Magnetic moments of KBaFe4As4 (Cmmm)

The starting structure is Materials Project mp-1223517.

Method
VASP relaxed the atoms and the lattice in PBE, with PBE PAW potentials (K_sv, Fe_pv, As, Ba_sv_GW), a 520 eV cutoff, Gaussian smearing of 0.1 eV and 5×5×5 k-points along the computed cell's own vectors. The spins are collinear and spin–orbit coupling is left out, so no moment has an orbital part. An atom's moment is the part within a sphere round it, so the atoms' moments needn't add up to the cell's. In a test, such moments on V to Ni lay typically 0.2 to 0.4 μB from measured ordered moments. In a test, a search of spin orders like the one below ended with antiparallel spins for three in four known antiferromagnets, and with parallel ones for seven in eight ferromagnets.

Computing times, on virtual CPUs of a shared server
Method | k-points | Work | Runs | Total CPU time
PBE (VASP) | 5×5×5 | 1 cell of 10 atoms, relaxed | 12 | 7.4 h
A total includes any relaxation, mostly from another method's geometry, and further runs for band edges, spin states, other properties or references, whose cells and meshes can differ.

The PBE formation energy is against the pure elements, each relaxed by the same method, and has no fitted corrections. In a test on known compounds, such values lay typically 0.05 eV per atom from measured enthalpies, and over 0.18 in one case of ten. It doesn't show whether the crystal is stable against other compounds.

Results
Property | Method and value
Net spin moment of the 10-atom cell | PBE gives 0.00 μB
Formation energy | PBE gives −0.434 eV/atom
Volume | PBE gives 20.36 Å³ per atom

In PBE the state given has antiparallel spins that cancel, and no gap or one of under 0.1 eV. Its spins started with sizes of 3 μB on Fe. The crystal was first relaxed from a start with parallel spins, and two other patterns of signs were then tried at that geometry. The lower lay 7 meV per atom of Fe below the first state, so it was relaxed in its turn and is the one given. The first had parallel spins, with a net moment of 1.91 μB for this cell. So small a difference leaves the true order open. The relaxation kept the symmetry of the atoms and their starting spins. Any distortions of under 0.02 Å were then averaged out.

Structure
The crystal is orthorhombic (Cmmm). Its 10-atom cell in fractional coordinates:
a, b, c = 7.149, 7.149, 5.561 Å; α, β, γ = 90°, 90°, 134.23°
K 0 0 0
Fe 0.5 0 0.7501
Fe 0 0.5 0.2499
Fe 0 0.5 0.7501
Fe 0.5 0 0.2499
As 0.6513 0.3487 0
As 0.151 0.849 0.5
As 0.849 0.151 0.5
As 0.3487 0.6513 0
Ba 0.5 0.5 0.5

Spin moments in μB, in the same order of atoms:
PBE: 0.00 1.75 1.75 −1.75 −1.75 0.00 0.00 0.00 0.00 0.00